Relaxed structures: Ge3C

The amount of Al in Ge3C was varied, by putting it in place of one Ge atom (site 7 of 9) in cells of 36, 24 and 12 atoms. In each cell the atoms and the lattice relaxed.

Al substituting for Ge (site 7 of 9) in Ge3C (Cm), 3.7% Al, relaxed in PBE:
36
Lattice="-6.0684 -5.3871 0.0455 6.0684 -5.3871 -0.0455 -4.4839 0 9.6881" pbc="T T T"
Ge 5.984 -5.387 0.094
Ge -0.094 -7.194 0.156
Ge -0.094 -3.58 0.156
Ge -0.52 -8.987 1.687
Ge -0.519 -5.387 1.681
Ge -0.52 -1.788 1.687
Ge 3.05 -7.182 2.025
Ge 3.05 -3.593 2.025
Ge -3.008 -5.387 2.062
C -3.726 -7.191 3.035
C 2.341 -5.387 3.003
C -3.726 -3.583 3.035
C 0.813 -5.387 3.229
C -5.255 -7.186 3.276
C -5.255 -3.588 3.276
Ge 0.128 -7.178 4.179
Ge -5.95 -5.387 4.218
Ge 0.128 -3.596 4.179
Ge -2.419 -7.169 4.709
Ge 3.661 -5.387 4.692
Ge -2.419 -3.605 4.709
C -2.715 -8.964 5.832
C -2.751 -5.387 5.755
C -2.715 -1.81 5.832
Ge -4.657 -9.002 6.295
Ge -4.679 -5.387 6.281
Ge -4.657 -1.773 6.295
Al -1.852 -5.387 7.525
Ge -5.492 -7.194 7.625
Ge 0.54 -5.387 7.588
Ge -5.492 -3.581 7.625
Ge -1.821 -8.926 7.668
Ge -1.821 -1.848 7.668
Ge -2.228 -7.065 9.308
Ge -8.29 -5.387 9.31
Ge -2.228 -3.709 9.308

Al substituting for Ge (site 7 of 9) in Ge3C (Cm), 5.56% Al, relaxed in PBE:
24
Lattice="6.0712 1.7696 -0.0534 -0.0014 7.083 -0.0017 1.5743 -1.7732 9.733" pbc="T T T"
Ge 6.028 1.759 0.093
Ge 5.962 5.315 0.087
Ge 5.529 3.53 1.662
Ge 5.545 7.086 1.674
Ge 3.031 3.541 2.034
Ge 3.045 7.078 2.056
C 2.335 1.783 3.015
C 2.347 5.296 3.024
C 0.801 1.773 3.261
C 0.812 5.306 3.265
Ge 6.186 1.77 4.166
Ge 6.194 5.309 4.165
Ge 3.644 1.768 4.698
Ge 3.649 5.31 4.704
C 3.335 0.003 5.75
C 3.343 3.535 5.833
Ge 1.414 -0.022 6.285
Ge 1.401 3.559 6.296
Al 4.23 0.003 7.524
Ge 6.611 3.532 7.605
Ge 6.623 7.084 7.639
Ge 4.205 3.545 7.698
Ge 3.824 1.659 9.342
Ge 3.886 5.432 9.363

Al substituting for Ge (site 7 of 9) in Ge3C (Cm), 11.1% Al, relaxed in PBE:
12
Lattice="0 -3.487 0 6.0906 1.7435 -0.0682 1.5547 1.7435 9.7723" pbc="T T T"
Ge 6.008 -1.743 0.066
Ge 5.546 0 1.671
Ge 3.05 0 2.057
C 2.343 -1.743 3.032
C 0.806 -1.743 3.281
Ge 6.2 1.743 4.182
Ge 3.651 -1.743 4.708
C 3.339 0 5.789
Ge 1.415 0 6.316
Al 4.209 0 7.589
Ge 6.613 0 7.634
Ge 3.826 1.743 9.44
